Relaxed structures: Al2SbAs

In Al2SbAs, every Sb atom was replaced by N, P or Bi. Each began in the structure of Al2SbAs, and the atoms and the lattice relaxed within its symmetry.

Al2SbAs (P-4m2), relaxed in LDA (SIESTA):
{"group": "P-4m2", "cell": {"a": 4.168, "c": 5.9}, "sites": [["Al", "2g", 0, 0.5, 0.2685], ["As", "1d", 0, 0, 0.5], ["Sb", "1b", 0.5, 0.5, 0]]}

Al2AsN (P-4m2), relaxed in r2SCAN (VASP):
{"group": "P-4m2", "cell": {"a": 3.533, "c": 4.999}, "sites": [["Al", "2g", 0, 0.5, 0.1858], ["As", "1d", 0, 0, 0.5], ["N", "1b", 0.5, 0.5, 0]]}

Al2AsN (P-4m2), relaxed in LDA (SIESTA):
{"group": "P-4m2", "cell": {"a": 3.481, "c": 5.062}, "sites": [["Al", "2g", 0, 0.5, 0.1827], ["As", "1d", 0, 0, 0.5], ["N", "1b", 0.5, 0.5, 0]]}

Al2BiAs (P-4m2), relaxed in SCAN (GPAW):
{"group": "P-4m2", "cell": {"a": 4.234, "c": 6.029}, "sites": [["Al", "2g", 0, 0.5, 0.2748], ["As", "1d", 0, 0, 0.5], ["Bi", "1b", 0.5, 0.5, 0]]}

Al2BiAs (P-4m2), relaxed in LDA (SIESTA):
{"group": "P-4m2", "cell": {"a": 4.225, "c": 6.008}, "sites": [["Al", "2g", 0, 0.5, 0.2751], ["As", "1d", 0, 0, 0.5], ["Bi", "1b", 0.5, 0.5, 0]]}

Al2BiAs (P-4m2), held on the lattice of Al2SbAs, relaxed in r2SCAN (VASP):
{"group": "P-4m2", "cell": {"a": 4.192, "c": 5.938}, "sites": [["Al", "2g", 0, 0.5, 0.2756], ["As", "1d", 0, 0, 0.5], ["Bi", "1b", 0.5, 0.5, 0]]}

Al2BiAs (P-4m2), held on the lattice of Al2SbAs, relaxed in PBE (VASP):
{"group": "P-4m2", "cell": {"a": 4.23, "c": 5.989}, "sites": [["Al", "2g", 0, 0.5, 0.2758], ["As", "1d", 0, 0, 0.5], ["Bi", "1b", 0.5, 0.5, 0]]}

Al2BiAs (P-4m2), held on the lattice of Al2SbAs, relaxed in LDA (SIESTA):
{"group": "P-4m2", "cell": {"a": 4.168, "c": 5.9}, "sites": [["Al", "2g", 0, 0.5, 0.2758], ["As", "1d", 0, 0, 0.5], ["Bi", "1b", 0.5, 0.5, 0]]}
